Crystal record: MgTlAlSeTe3 (P1)

MgTlAlSeTe3 was built from ZnInAlSeTe3 (P1) by replacing In by Tl, then replacing Zn by Mg.

Method
The geometry is from HSE06 (our DFT code, 420 eV cutoff). Values from r2SCAN (our DFT code) and r2SCAN+D3(BJ)-ATM (our DFT code) follow a separate relaxation.

Computing times, on virtual CPUs of a shared AMD EPYC server
Method | k-points | One run
HSE06 (our DFT code) | 4×4×3 | 1.9 min on 2 CPUs
r2SCAN (our DFT code) | 5×5×4 | 2.2 min on 1 CPU
r2SCAN+D3(BJ)-ATM (our DFT code) | 5×5×4 | 69 s on 1 CPU
TM (VASP) | 5×5×4 | not given
One run is the wall time to compute the 7-atom cell from scratch, at fixed geometry with those k-points, plus any analysis of its bands, orbitals and charges, which differs between methods. Semilocal runs correct the energies, forces and stresses of HSE06 (our DFT code) for a coarse k-mesh, and a single run's time leaves them out.

Spin-orbit coupling is left out of the properties listed below, though the crystal holds Te and Tl.

Structure
{"space_group": "P1 (No. 1)", "abc_angstrom": [6.084, 6.141, 7.467], "angles": [114.22, 112.83, 90.76], "sites": [["Al", "1a", 0.5196, 0.5193, 0.999], ["Mg", "1a", 0.9953, 0.9949, 0.9965], ["Se", "1a", 0.6131, 0.6421, 0.7652], ["Tl", "1a", 0.757, 0.2689, 0.5088], ["Te", "1a", 0.1724, 0.1245, 0.748], ["Te", "1a", 0.3712, 0.8493, 0.2609], ["Te", "1a", 0.9068, 0.4329, 0.2596]]}

Properties
Property | HSE06 | r2SCAN | r2SCAN+D3(BJ)-ATM
Band gap (eV) | 1.31 | 0.83 | 0.78
Formation energy (eV/atom) | −0.624 | −0.630 | −0.611
Volume per atom (Å³) | 32.78 | 32.90 | 32.21
Harmonic-mean electron mass (m_e) | n/a | 0.373 | 0.352
Harmonic-mean hole mass (m_e) | n/a | 0.82 | 0.28
Highest TO phonon at Γ (cm⁻¹) | 341 | 338 | n/a

In HSE06 the gap is indirect. PBEsol in our DFT code disagrees on the band gap, giving 0.37 eV. The machine-learned potential PET-OMAD-S has no result, as its relaxation didn't settle in 90 steps.

Stability
At 0 K, HSE06 finds no imaginary vibration at the zone centre.